Computed properties of Rb2KI3 (P-3m1)

Rb2KI3 was built from Rb2KBr3 (P-3m1) by replacing Br by I.

VASP relaxed the cell in HSE06, with PBE PAW potentials (K_sv, Rb_sv, I_GW), a 450 eV cutoff, Gaussian smearing of 0.02 eV, 25% exact exchange screened at 0.2 1/Å, and energies, forces and stresses corrected to twice the k-points along each axis by r2SCAN's change. A copy was also relaxed with r2SCAN (VASP) and the machine-learned potential PET-MAD-S 1.6.

Computing times, on virtual CPUs of a shared Intel Xeon server
Method | k-points | One run
HSE06 (VASP) | 5×5×2 | not given
r2SCAN (VASP) | 6×6×2 | not given
r2SCAN+D3(BJ) (GPAW) | 6×6×2 | 1.9 min on 2 CPUs
DD-RSH-CAM (VASP) | 3×3×1 | not given
HSE06+BSE (VASP) | 6×6×2 | not given
PET-MAD-S 1.6 | n/a | under 1 s on 1 CPU
One run is the wall time to compute the 6-atom cell from scratch, at fixed geometry with those k-points, plus any analysis of its bands, orbitals and charges, which differs between methods. One run of DD-RSH-CAM (VASP) leaves out the run for its permittivity. Semilocal runs correct the energies, forces and stresses of HSE06 (VASP) for a coarse k-mesh, and a single run's time leaves them out. The time of a method with +BSE in its name includes its semilocal bands and screening, but not the run whose gap it borrows.

Spin-orbit coupling is left out of the properties listed below, though the crystal holds I. The formation energy's elemental references include the I2 molecule.

The crystal is trigonal (P-3m1). Its primitive cell in extended XYZ format, in Å:
6
Lattice="5.1934 0 0 -2.5967 4.4976 0 0 0 12.7377" pbc="T T T"
K 0 0 0
I 0 0 6.369
I 0 2.998 10.735
I 2.597 1.499 2.002
Rb 0 2.998 4.187
Rb 2.597 1.499 8.551

Property | Method and value
Band gap (eV) | HSE06 gives 4.80, r2SCAN gives 4.47
Formation energy (eV/atom) | HSE06 gives −1.695, r2SCAN gives −1.839, PET-MAD-S 1.6 gives −1.854
Volume per atom (Å³) | HSE06 gives 49.59, r2SCAN gives 48.64, PET-MAD-S 1.6 gives 48.44
Bulk modulus (GPa) | PET-MAD-S 1.6 gives 11

In HSE06 the gap is direct; the valence edge is mainly I p; the conduction edge is mainly I s and Rb s. The hybrid DD-RSH-CAM in the program VASP disagrees on the band gap, giving 6.41 eV. Excitons were added by the Bethe-Salpeter equation (HSE06+BSE, in VASP), on PBEsol bands moved rigidly to the gap of HSE06. The equation's k-mesh and limited bands can put its refractive index 5% off, or 10% near the absorption edge. HSE06's gap is often 1 to 3 eV too narrow in a wide-gap crystal, and about 1 eV in a thin film, which puts the excitons too low by as much, and an index up to 15% too high. In HSE06+BSE, the mean refractive index at 589 nm is 1.91.

At 0 K, PBEsol in the program VASP finds no imaginary vibration at the zone centre.